Relaxed structures: RuRh

A uniaxial stress strained RuRh along [11-20]. Positive strain is tensile. The atoms and the rest of the lattice relaxed, so that the only stress is the imposed one.

RuRh (P-3m1), +1% uniaxial strain along [11-20], relaxed in r2SCAN (VASP):
{"group": "C2/m", "cell": {"a": 4.677, "b": 2.735, "c": 17.194, "beta": 90.01}, "sites": [["Rh", "4i", 0.167, 0.5, 0.5631], ["Rh", "4i", 0.1672, 0.5, 0.309], ["Ru", "4i", 0.167, 0.5, 0.0623], ["Ru", "4i", 0.1672, 0.5, 0.8155]]}

RuRh (P-3m1), +1% uniaxial strain along [11-20], relaxed in PBEsol (VASP):
{"group": "C2/m", "cell": {"a": 4.647, "b": 2.717, "c": 17.097, "beta": 90.0}, "sites": [["Rh", "4i", 0.1672, 0.5, 0.563], ["Rh", "4i", 0.1672, 0.5, 0.3092], ["Ru", "4i", 0.167, 0.5, 0.0623], ["Ru", "4i", 0.1673, 0.5, 0.8153]]}

RuRh (P-3m1), +2% uniaxial strain along [11-20], relaxed in r2SCAN (VASP):
{"group": "C2/m", "cell": {"a": 4.663, "b": 2.762, "c": 17.155, "beta": 90.02}, "sites": [["Rh", "4i", 0.1674, 0.5, 0.5631], ["Rh", "4i", 0.1678, 0.5, 0.309], ["Ru", "4i", 0.1673, 0.5, 0.0623], ["Ru", "4i", 0.1676, 0.5, 0.8154]]}

RuRh (P-3m1), +2% uniaxial strain along [11-20], relaxed in PBEsol (VASP):
{"group": "C2/m", "cell": {"a": 4.633, "b": 2.744, "c": 17.059, "beta": 90.01}, "sites": [["Rh", "4i", 0.1675, 0.5, 0.563], ["Rh", "4i", 0.1678, 0.5, 0.3093], ["Ru", "4i", 0.1674, 0.5, 0.0623], ["Ru", "4i", 0.1677, 0.5, 0.8152]]}

RuRh (P-3m1), +3% uniaxial strain along [11-20], relaxed in r2SCAN (VASP):
{"group": "C2/m", "cell": {"a": 4.65, "b": 2.789, "c": 17.117, "beta": 90.02}, "sites": [["Rh", "4i", 0.1678, 0.5, 0.5631], ["Rh", "4i", 0.1683, 0.5, 0.3091], ["Ru", "4i", 0.1676, 0.5, 0.0623], ["Ru", "4i", 0.168, 0.5, 0.8154]]}

RuRh (P-3m1), +3% uniaxial strain along [11-20], relaxed in PBEsol (VASP):
{"group": "C2/m", "cell": {"a": 4.62, "b": 2.771, "c": 17.021, "beta": 90.01}, "sites": [["Rh", "4i", 0.168, 0.5, 0.563], ["Rh", "4i", 0.1684, 0.5, 0.3094], ["Ru", "4i", 0.1677, 0.5, 0.0624], ["Ru", "4i", 0.1682, 0.5, 0.8151]]}

RuRh (P-3m1), +3% uniaxial strain along [11-20], other dimensions held, relaxed in r2SCAN (VASP):
{"group": "C2/m", "cell": {"a": 4.69, "b": 2.789, "c": 17.232, "beta": 90.0}, "sites": [["Rh", "4i", 0.1674, 0.5, 0.9369], ["Rh", "4i", 0.1678, 0.5, 0.1913], ["Ru", "4i", 0.1673, 0.5, 0.4377], ["Ru", "4i", 0.1677, 0.5, 0.6844]]}

RuRh (P-3m1), +3% uniaxial strain along [11-20], other dimensions held, relaxed in PBEsol (VASP):
{"group": "C2/m", "cell": {"a": 4.66, "b": 2.771, "c": 17.134, "beta": 90.0}, "sites": [["Rh", "4i", 0.1676, 0.5, 0.9369], ["Rh", "4i", 0.1678, 0.5, 0.191], ["Ru", "4i", 0.1674, 0.5, 0.4377], ["Ru", "4i", 0.1678, 0.5, 0.6846]]}
